Relaxed structures: CdHgO2

Biaxial strain was applied to CdHgO2 in the (001) plane. Positive strain is tensile. The atoms and the rest of the lattice relaxed, so that the only stress is the imposed one.

CdHgO2 (P4/mmm), unstable to distortion according to a learned potential, relaxed in PBE (GPAW):
{"group": "P4/mmm", "cell": {"a": 3.437, "c": 4.831}, "sites": [["Cd", "1d", 0.5, 0.5, 0.5], ["Hg", "1a", 0, 0, 0], ["O", "1b", 0, 0, 0.5], ["O", "1c", 0.5, 0.5, 0]]}

CdHgO2 (P4/mmm), +0.8% biaxial strain in the (001) plane, relaxed in PBE (GPAW):
{"group": "P4/mmm", "cell": {"a": 3.464, "c": 4.778}, "sites": [["Cd", "1d", 0.5, 0.5, 0.5], ["Hg", "1a", 0, 0, 0], ["O", "1b", 0, 0, 0.5], ["O", "1c", 0.5, 0.5, 0]]}

CdHgO2 (P4/mmm), +1.6% biaxial strain in the (001) plane, relaxed in PBE (GPAW):
{"group": "P4/mmm", "cell": {"a": 3.492, "c": 4.731}, "sites": [["Cd", "1d", 0.5, 0.5, 0.5], ["Hg", "1a", 0, 0, 0], ["O", "1b", 0, 0, 0.5], ["O", "1c", 0.5, 0.5, 0]]}

CdHgO2 (P4/mmm), +2.4% biaxial strain in the (001) plane, relaxed in PBE (GPAW):
{"group": "P4/mmm", "cell": {"a": 3.519, "c": 4.687}, "sites": [["Cd", "1d", 0.5, 0.5, 0.5], ["Hg", "1a", 0, 0, 0], ["O", "1b", 0, 0, 0.5], ["O", "1c", 0.5, 0.5, 0]]}

CdHgO2 (P4/mmm), +2.4% biaxial strain in the (001) plane, other dimensions held, relaxed in PBE (GPAW):
{"group": "P4/mmm", "cell": {"a": 3.519, "c": 4.831}, "sites": [["Cd", "1d", 0.5, 0.5, 0.5], ["Hg", "1a", 0, 0, 0], ["O", "1b", 0, 0, 0.5], ["O", "1c", 0.5, 0.5, 0]]}
